Orthorhombic Al2In2SbTe3 from first principles

Al2In2SbTe3 was derived from In4SbTe3 (I4/mmm) by replacing 50% of the In by Al in an ordered pattern.

VASP relaxed the cell in r2SCAN, with PBE PAW potentials (Al, In_d, Sb, Te), a 450 eV cutoff, Gaussian smearing of 0.1 eV. A copy was also relaxed with PBEsol (VASP) and the machine-learned potential PET-MAD-S 1.6.

Computing times, on virtual CPUs of a shared AMD EPYC server
Method | k-points | One run
r2SCAN (VASP) | 8×8×8 | not given
r2SCAN (GPAW) | 8×8×8 | 8 min on 8 CPUs
PBEsol (VASP) | 8×8×8 | not given
v2-sregTM (VASP) | 8×8×8 | not given
PET-MAD-S 1.6 | n/a | under 1 s on 1 CPU
One run is the wall time to compute the 8-atom cell from scratch, at fixed geometry with those k-points, plus any analysis of its bands, orbitals and charges, which differs between methods.

A machine-learned potential finds that this structure, once disturbed, distorts and gains at least 43 meV per atom. The density of states is a broadened average over interpolated bands, and can be 20% or more from the value at the Fermi level itself.

Method | Formation energy (eV/atom) | Volume per atom (Å³) | Bulk modulus (GPa) | Density of states within 0.4 eV of E_F (states/eV per atom)
r2SCAN | −0.238 | 27.16 | n/a | 0.33
PBEsol | −0.193 | 26.37 | n/a | 0.34
PET-MAD-S 1.6 | −0.267 | 26.82 | 50 | n/a

It has no band gap in r2SCAN.

At 0 K, PET-MAD-S 1.6 finds no imaginary vibration in a supercell of 64 atoms.

The crystal is orthorhombic, Imm2 (No. 44), with a = 5.992 Å, b = 6.062 Å, c = 11.961 Å. Its sites are Al 2b (0, 1/2, 0.0014), 2a (0, 0, 0.7519); In 2b (0, 1/2, 0.4999), 2a (0, 0, 0.2419); Sb 2a (0, 0, 0.9888); Te 2a (0, 0, 0.5133), 2b (1/2, 0, 0.2635), 2b (0, 1/2, 0.2393).